Computed properties of PbCaZrSnO6 (F-43m)

PbCaZrSnO6 was modelled from BaCaHfSnO6 (F-43m) by replacing Ba by Pb, then replacing Hf by Zr.

The geometry is from PBEsol (Quantum ESPRESSO, 80 Ry cutoff) under symmetry constraints. Single-point runs followed with the hybrid HSE06 (VASP). Values from the machine-learned potential MACE-MPA-0 and PBE (VASP) follow a separate relaxation.

Computing times, on virtual CPUs of a shared server
Method | k-points | One run
PBEsol (Quantum ESPRESSO) | 6×6×6 | 4.8 min on 2 CPUs
PBE (VASP) | 6×6×6 | not given
mBJ (VASP) | 6×6×6 | not given
HSE06 (VASP) | 3×3×3 | not given
MACE-MPA-0 | n/a | under 1 s on 1 CPU
One run is the wall time to compute the 10-atom cell from scratch, at fixed geometry with those k-points, plus any analysis of its bands, orbitals and charges, which differs between methods.

A machine-learned potential finds that this structure, once disturbed, distorts and gains at least 91 meV per atom. The HSE06 k-mesh misses a band edge, which was reached by a step of 0.60 eV along the PBEsol bands. Spin-orbit coupling is left out of the properties listed below, though the crystal holds Pb.

Method | Band gap (eV) | Formation energy (eV/atom) | Volume per atom (Å³)
PBEsol | 3.22 | −2.327 | 13.62
HSE06 | 4.76 | n/a | n/a
MACE-MPA-0 | n/a | −2.399 | 14.17
PBE | 3.16 | −2.306 | 14.02

In PBEsol the gap is nearly direct; the valence edge is mainly O p; the conduction edge is mainly Pb p.

At 0 K, MACE-MPA-0 finds it unstable, with imaginary vibration at the zone centre (down to 204i cm⁻¹).

The crystal is cubic (F-43m). Its primitive cell in POSCAR format:
PbCaZrSnO6
1.0
0 4.0834 4.0834
4.0834 0 4.0834
4.0834 4.0834 0
O Ca Sn Pb Zr
6 1 1 1 1
Direct
0.7489 0.2511 0.2511
0.2511 0.7489 0.7489
0.2511 0.7489 0.2511
0.7489 0.2511 0.7489
0.2511 0.2511 0.7489
0.7489 0.7489 0.2511
0.25 0.25 0.25
0.5 0.5 0.5
0.75 0.75 0.75
0 0 0

Zr has 6 O at 2.05 Å; Sn has 6 O at 2.03 Å.